Relaxed structures: LaTl5Te4

Films of LaTl5Te4 with (010) faces were cut to different thicknesses. Each has the bulk's composition, and bare surfaces. Indices refer to the conventional cell of the ordered crystal (C2/m). The in-plane lattice was held at the bulk's, and all atoms relaxed.

LaTl5Te4 (C2/m), relaxed in PBEsol (GPAW):
{"group": "C2/m", "cell": {"a": 20.539, "b": 4.592, "c": 7.858, "beta": 106.04}, "sites": [["La", "2c", 0, 0, 0.5], ["Te", "4i", 0.0644, 0.5, 0.3167], ["Te", "4i", 0.1368, 0, 0.8238], ["Tl", "2a", 0, 0, 0], ["Tl", "4i", 0.1861, 0.5, 0.1186], ["Tl", "4i", 0.1971, 0.5, 0.6204]]}

The (010) surface of LaTl5Te4 (C2/m), 4.6 Å film, relaxed in r2SCAN (VASP):
20
Lattice="20.1424 -0.0576 0 -0.9439 8.1463 0 0 0 15.3019" pbc="T T F"
Te 18.285 1.568 5.751
Te 0.913 6.521 5.751
Tl 3.827 0.99 5.962
Tl 15.371 7.098 5.962
Tl 15.675 2.955 6.577
Tl 3.523 5.134 6.577
La -0.472 4.073 7.034
Te 7.417 1.256 7.211
Te 11.782 6.833 7.211
Tl 9.599 4.044 7.354
Tl 0 0 7.948
Te 2.183 2.788 8.091
Te 17.016 5.3 8.091
La 10.071 -0.029 8.268
Tl 14.066 1.032 8.725
Tl 5.132 7.057 8.725
Tl 5.772 3.054 9.34
Tl 13.427 5.035 9.34
Te 11.456 2.419 9.551
Te 7.742 5.67 9.551

The (010) surface of LaTl5Te4 (C2/m), 4.6 Å film, relaxed in PBEsol (GPAW):
20
Lattice="19.8682 0.0646 0 -0.8826 7.8048 0 0 0 15.3019" pbc="T T F"
Te 18.008 1.628 5.716
Te 0.977 6.242 5.716
Tl 3.879 0.919 6.093
Tl 15.106 6.95 6.093
Tl 15.484 2.967 6.668
Tl 3.502 4.902 6.668
Te 7.335 1.311 7.133
La -0.441 3.902 7.082
Te 11.65 6.558 7.133
Tl 9.493 3.935 7.44
Tl 0 0 7.862
La 9.934 0.032 8.219
Te 2.157 2.623 8.169
Te 16.828 5.246 8.169
Tl 13.877 1.032 8.634
Tl 5.109 6.837 8.634
Tl 5.613 3.015 9.209
Tl 13.372 4.854 9.209
Te 11.353 2.372 9.586
Te 7.633 5.498 9.586

The (010) surface of LaTl5Te4 (C2/m), 6.9 Å film, relaxed in r2SCAN (VASP):
30
Lattice="20.1424 -0.0576 0 -0.9439 8.1463 0 0 0 17.6039" pbc="T T F"
Tl 1.721 1.324 5.798
Tl 17.478 6.765 5.798
Te 7.323 1.325 6.379
Te 18.724 1.901 6.44
Te 0.474 6.187 6.44
Te 11.876 6.764 6.379
Tl 9.599 4.044 6.563
La 10.071 -0.029 6.757
Tl 15.889 2.933 6.805
Tl 3.31 5.155 6.805
Tl 0 0 8.802
Tl 13.965 0.426 8.802
Te 11.169 2.099 8.802
Te 2.479 2.681 8.802
Tl 6.006 3.125 8.802
La -0.472 4.073 8.802
Tl 13.192 4.964 8.802
Te 16.72 5.407 8.802
Te 8.029 5.99 8.802
Tl 5.233 7.663 8.802
La 10.071 -0.029 10.847
Tl 15.889 2.933 10.799
Tl 3.31 5.155 10.799
Tl 9.599 4.044 11.041
Te 7.323 1.325 11.225
Te 18.724 1.901 11.164
Te 0.474 6.187 11.164
Te 11.876 6.764 11.225
Tl 1.721 1.324 11.806
Tl 17.478 6.765 11.806

The (010) surface of LaTl5Te4 (C2/m), 6.9 Å film, relaxed in PBEsol (GPAW):
30
Lattice="19.8682 0.0646 0 -0.8826 7.8048 0 0 0 17.6039" pbc="T T F"
Tl 1.679 1.344 5.825
Tl 17.306 6.525 5.825
Te 7.192 1.368 6.458
Te 18.452 1.923 6.461
Te 0.534 5.946 6.461
Te 11.793 6.501 6.458
Tl 9.493 3.935 6.591
La 9.934 0.032 6.764
Tl 15.654 2.931 6.914
Tl 3.331 4.938 6.914
Tl 0 0 8.802
Tl 13.79 0.497 8.802
Te 11.038 2.1 8.802
Te 2.464 2.485 8.802
Tl 5.869 3.11 8.802
La -0.441 3.902 8.802
Tl 13.116 4.759 8.802
Te 16.521 5.384 8.802
Te 7.948 5.769 8.802
Tl 5.195 7.373 8.802
Tl 15.654 2.931 10.69
Tl 3.331 4.938 10.69
La 9.934 0.032 10.84
Tl 9.493 3.935 11.012
Te 7.192 1.368 11.146
Te 18.452 1.923 11.143
Te 0.534 5.946 11.143
Te 11.793 6.501 11.146
Tl 1.679 1.344 11.779
Tl 17.306 6.525 11.779

The (010) surface of LaTl5Te4 (C2/m), 9.2 Å film, relaxed in r2SCAN (VASP):
40
Lattice="20.1424 -0.0576 0 -0.9439 8.1463 0 0 0 19.9058" pbc="T T F"
Tl 3.586 0.825 5.929
Tl 15.612 7.264 5.929
Te 18.25 1.885 6.253
Te 0.949 6.203 6.253
Te 7.28 1.273 6.58
Te 11.919 6.815 6.58
Tl 15.539 3.02 6.9
Tl 3.66 5.069 6.9
Tl 9.599 4.044 7.015
La 10.071 -0.029 7.216
La -0.472 4.073 8.125
Tl 0 0 8.217
Te 2.417 2.58 8.471
Te 16.781 5.509 8.471
Tl 13.899 0.544 8.916
Tl 6.078 3.262 8.875
Tl 13.121 4.827 8.875
Tl 5.3 7.545 8.916
Te 11.11 2.028 9.217
Te 8.088 6.061 9.217
Te 18.631 1.959 10.688
Te 0.567 6.13 10.688
Tl 3.522 0.782 11.031
Tl 15.843 3.443 10.99
Tl 3.356 4.646 10.99
Tl 15.677 7.306 11.031
Te 7.182 1.464 11.434
Te 12.016 6.624 11.434
Tl 9.599 4.044 11.689
La 10.071 -0.029 11.78
La -0.472 4.073 12.69
Tl 0 0 12.891
Tl 14.203 0.967 13.006
Tl 4.996 7.122 13.006
Te 2.32 2.771 13.326
Te 16.879 5.318 13.326
Te 11.492 2.101 13.653
Te 7.706 5.987 13.653
Tl 6.013 3.219 13.977
Tl 13.186 4.869 13.977

The (010) surface of LaTl5Te4 (C2/m), 9.2 Å film, relaxed in PBEsol (GPAW):
40
Lattice="19.8682 0.0646 0 -0.8826 7.8048 0 0 0 19.9058" pbc="T T F"
Tl 3.689 0.861 5.998
Tl 15.297 7.009 5.998
Te 17.947 1.879 6.257
Te 1.039 5.99 6.257
Te 7.165 1.321 6.673
Te 11.821 6.548 6.673
Tl 15.302 2.962 7.038
Tl 3.683 4.907 7.038
Tl 9.493 3.935 7.083
La 9.934 0.032 7.292
La -0.441 3.902 8.085
Tl 0 0 8.155
Te 2.393 2.451 8.497
Te 16.592 5.419 8.497
Tl 5.963 3.235 8.945
Tl 13.022 4.635 8.945
Tl 13.706 0.607 8.959
Tl 5.279 7.263 8.959
Te 10.958 2.045 9.303
Te 8.027 5.824 9.303
Te 18.403 1.954 10.602
Te 0.583 5.915 10.602
Tl 15.655 3.393 10.947
Tl 3.331 4.477 10.947
Tl 3.53 0.7 10.961
Tl 15.456 7.169 10.961
Te 7.099 1.484 11.409
Te 11.886 6.385 11.409
La 9.934 0.032 11.821
Tl 9.493 3.935 11.751
La -0.441 3.902 12.614
Tl 0 0 12.823
Tl 14.058 1.037 12.868
Tl 4.927 6.832 12.868
Te 2.328 2.614 13.233
Te 16.658 5.256 13.233
Te 11.414 2.12 13.649
Te 7.571 5.749 13.649
Tl 5.804 3.074 13.908
Tl 13.181 4.795 13.908
